Relaxed structures: TiN

Biaxial strain was applied to TiN in the (110) plane. Positive strain is tensile. The atoms and the rest of the lattice relaxed, so that the only stress is the imposed one.

TiN (Fm-3m), -0.5% biaxial strain in the (110) plane, relaxed in PBEsol (our DFT code):
{"group": "Immm", "cell": {"a": 2.958, "b": 2.982, "c": 4.183}, "sites": [["N", "2c", 0, 0, 0.5], ["Ti", "2a", 0, 0, 0]]}

TiN (Fm-3m), -0.5% biaxial strain in the (110) plane, relaxed in PBE (VASP):
{"group": "Immm", "cell": {"a": 2.992, "b": 3.016, "c": 4.231}, "sites": [["N", "2c", 0, 0, 0.5], ["Ti", "2a", 0, 0, 0]]}

TiN (Fm-3m), +0.5% biaxial strain in the (110) plane, relaxed in PBEsol (our DFT code):
{"group": "Immm", "cell": {"a": 2.963, "b": 2.988, "c": 4.225}, "sites": [["N", "2c", 0, 0, 0.5], ["Ti", "2a", 0, 0, 0]]}

TiN (Fm-3m), +0.5% biaxial strain in the (110) plane, relaxed in PBE (VASP):
{"group": "Immm", "cell": {"a": 2.997, "b": 3.022, "c": 4.273}, "sites": [["N", "2c", 0, 0, 0.5], ["Ti", "2a", 0, 0, 0]]}

TiN (Fm-3m), +1% biaxial strain in the (110) plane, other dimensions held, relaxed in PBEsol (our DFT code):
{"group": "Immm", "cell": {"a": 2.973, "b": 3.002, "c": 4.246}, "sites": [["N", "2c", 0, 0, 0.5], ["Ti", "2a", 0, 0, 0]]}

TiN (Fm-3m), +1% biaxial strain in the (110) plane, other dimensions held, relaxed in PBE (VASP):
{"group": "Immm", "cell": {"a": 3.007, "b": 3.037, "c": 4.295}, "sites": [["N", "2c", 0, 0, 0.5], ["Ti", "2a", 0, 0, 0]]}
